Relaxed structures: CoC2N2S2

One point defect at a time was put into CoC2N2S2: S vacancy; C-on-S antisite; Co vacancy. The perfect cell has 28 atoms. Its lattice was held, and the atoms relaxed.

CoC2N2S2 (C2/m), spin-polarized, relaxed in rVV10:
{"group": "C2/m", "cell": {"a": 10.286, "b": 3.65, "c": 5.943, "beta": 106.35}, "sites": [["C", "4i", 0.2322, 0, 0.7863], ["Co", "2a", 0, 0, 0], ["N", "4i", 0.1302, 0, 0.8387], ["S", "4i", 0.1171, 0.5, 0.264]]}

A neutral S vacancy in CoC2N2S2 (C2/m), 28-atom cell, spin-polarized, relaxed in rVV10:
27
Lattice="1.6564 3.65 -5.7074 1.6564 -3.65 -5.7074 -10.2855 0 0.0303" pbc="T T T"
Co 3.309 0 -11.402
N 1.691 0 -10.465
C 0.607 0 -9.994
S -4.309 0 -7.313
S 0.895 -1.855 -7.196
S 0.895 1.855 -7.196
C -5.929 0 -6.971
C -0.743 -1.831 -6.948
C -0.743 1.831 -6.948
N -1.884 -1.815 -6.669
N -1.884 1.815 -6.669
N -7.054 0 -6.634
Co -3.506 -1.742 -5.755
Co -3.506 1.742 -5.755
Co 1.64 0 -5.724
N 0.031 0 -4.827
N -5.078 -1.775 -4.745
N -5.078 1.775 -4.745
C -1.108 0 -4.556
C -6.219 -1.782 -4.453
C -6.219 1.782 -4.453
S -2.763 0 -4.32
S -7.855 -1.814 -4.17
S -7.855 1.814 -4.17
S -5.82 0 -1.259
C -7.491 0 -1.063
N -8.64 0 -0.823

A neutral C-on-S antisite in CoC2N2S2 (C2/m), 28-atom cell, spin-polarized, relaxed in rVV10:
28
Lattice="1.6564 3.65 -5.7074 1.6564 -3.65 -5.7074 -10.2855 0 0.0303" pbc="T T T"
Co 3.173 0 -11.393
C -0.989 0 -10.733
C 0.354 0 -10.49
N 1.552 0 -10.428
S 0.921 -1.704 -7.11
S 0.921 1.704 -7.11
S -4.18 0 -7.002
C -0.724 -1.682 -6.892
C -0.724 1.682 -6.892
C -5.816 0 -6.771
N -1.865 -1.749 -6.621
N -1.865 1.749 -6.621
N -6.966 0 -6.537
Co -3.451 -2.04 -5.672
Co -3.451 2.04 -5.672
Co -8.585 0 -5.611
N -5.067 -2.029 -4.71
N -5.067 2.029 -4.71
N 0.116 0 -4.642
C -6.21 -1.915 -4.454
C -6.21 1.915 -4.454
C -1.014 0 -4.305
S -7.847 -1.775 -4.174
S -7.847 1.775 -4.174
S -2.602 0 -3.909
S -6.068 0 -1.726
C -7.664 0 -1.317
N -8.786 0 -0.958

A neutral Co vacancy in CoC2N2S2 (C2/m), 28-atom cell, spin-polarized, relaxed in rVV10:
{"group": "C2/m", "cell": {"a": 11.886, "b": 7.3, "c": 10.286, "beta": 106.35}, "sites": [["C", "4i", 0.1075, 0.5, 0.7679], ["C", "4i", 0.118, 0, 0.7645], ["C", "8j", 0.1013, 0.2565, 0.2635], ["Co", "2b", 0, 0.5, 0], ["Co", "4h", 0, 0.2418, 0.5], ["N", "4i", 0.0825, 0.5, 0.8703], ["N", "4i", 0.1143, 0, 0.8771], ["N", "8j", 0.0788, 0.2518, 0.3681], ["S", "4i", 0.1262, 0, 0.6039], ["S", "4i", 0.1295, 0.5, 0.6147], ["S", "8j", 0.1287, 0.2641, 0.1163]]}
